Relaxed structures: Al3P2As

In Al3P2As, one Al atom in 15 (next to 2 As and 2 P) was replaced by Zn, Cd or Sn. All runs used one cell of 30 atoms, in which the atoms and the lattice relaxed.

Zn substituting for Al (next to 2 As and 2 P) in Al3P2As (Imm2), 1 in 15, relaxed in PBEsol (VASP):
30
Lattice="2.7905 -5.8449 5.8714 2.7905 -5.8449 -5.8714 5.5473 7.7773 0" pbc="T T T"
P 4.18 -5.855 -3.908
Al 5.532 -3.922 -3.858
P 4.177 -1.971 -3.912
Al 5.527 -0.009 -3.879
P 6.961 -3.901 -1.964
Al 2.748 -1.935 -2.019
Al 8.318 -1.946 -1.998
P 6.944 -0.005 -1.976
Al 8.317 1.938 -2.024
P 6.945 3.883 -1.969
Al 5.632 -7.823 0
As 4.166 -5.859 0
As 9.729 -5.834 0
Al 5.635 -3.902 0
As 4.155 -1.953 0
As 9.72 -2.006 0
Zn 0.117 0.009 0
Al 5.634 -0.006 0
As 4.154 1.941 0
Al 5.62 3.912 0
P 6.961 -3.901 1.964
Al 2.748 -1.935 2.019
Al 8.318 -1.946 1.998
P 6.944 -0.005 1.976
Al 8.317 1.938 2.024
P 6.945 3.883 1.969
P 4.18 -5.855 3.908
Al 5.532 -3.922 3.858
P 4.177 -1.971 3.912
Al 5.527 -0.009 3.879

Cd substituting for Al (next to 2 As and 2 P) in Al3P2As (Imm2), 1 in 15, relaxed in PBEsol (VASP):
30
Lattice="2.8072 -5.8645 5.9011 2.8072 -5.8645 -5.9011 5.5778 7.8021 0" pbc="T T T"
Al 5.599 -3.927 -3.867
P 4.207 -1.999 -3.933
Al 5.526 -0.013 -3.884
P 4.287 -5.879 -3.81
P 7.01 -3.897 -1.959
Al 2.781 -1.968 -2.04
Al 8.349 -1.93 -2.027
P 6.967 0.006 -1.997
Al 8.359 1.944 -2.012
P 6.979 3.892 -1.977
Al 5.68 -7.822 0
As 9.698 -5.974 0
As 4.195 -5.862 0
Al 5.665 -3.898 0
As 4.172 -1.958 0
As 9.693 -1.889 0
Cd 0.107 0.009 0
Al 5.675 -0.022 0
As 4.187 1.918 0
Al 5.654 3.891 0
P 7.01 -3.897 1.959
Al 2.781 -1.968 2.04
Al 8.349 -1.93 2.027
P 6.967 0.006 1.997
Al 8.359 1.944 2.012
P 6.979 3.892 1.977
P 4.287 -5.879 3.81
Al 5.599 -3.927 3.867
P 4.207 -1.999 3.933
Al 5.526 -0.013 3.884

Sn substituting for Al (next to 2 As and 2 P) in Al3P2As (Imm2), 1 in 15, relaxed in PBEsol (VASP):
30
Lattice="2.7719 -5.8987 5.9222 2.7719 -5.8987 -5.9222 5.5304 7.8586 0" pbc="T T T"
Al 5.543 -3.912 -3.887
P 4.163 -1.979 -3.937
Al 5.474 0.003 -3.861
P 4.232 -5.903 -3.804
Al 8.25 -1.964 -2.057
P 6.926 -3.927 -1.968
Al 2.757 -2.001 -2.033
P 6.915 -0.002 -1.985
Al 8.253 1.957 -1.986
P 6.915 3.921 -1.983
Al 5.642 -7.822 0
As 9.597 -6.026 0
As 4.156 -5.887 0
Al 5.596 -3.916 0
As 4.132 -1.963 0
As 9.599 -1.839 0
Sn 0.071 0.006 0
Al 5.609 -0.019 0
As 4.145 1.938 0
Al 5.619 3.885 0
P 6.926 -3.927 1.968
Al 2.757 -2.001 2.033
P 6.915 -0.002 1.985
Al 8.253 1.957 1.986
P 6.915 3.921 1.983
Al 8.25 -1.964 2.057
P 4.232 -5.903 3.804
Al 5.543 -3.912 3.887
P 4.163 -1.979 3.937
Al 5.474 0.003 3.861
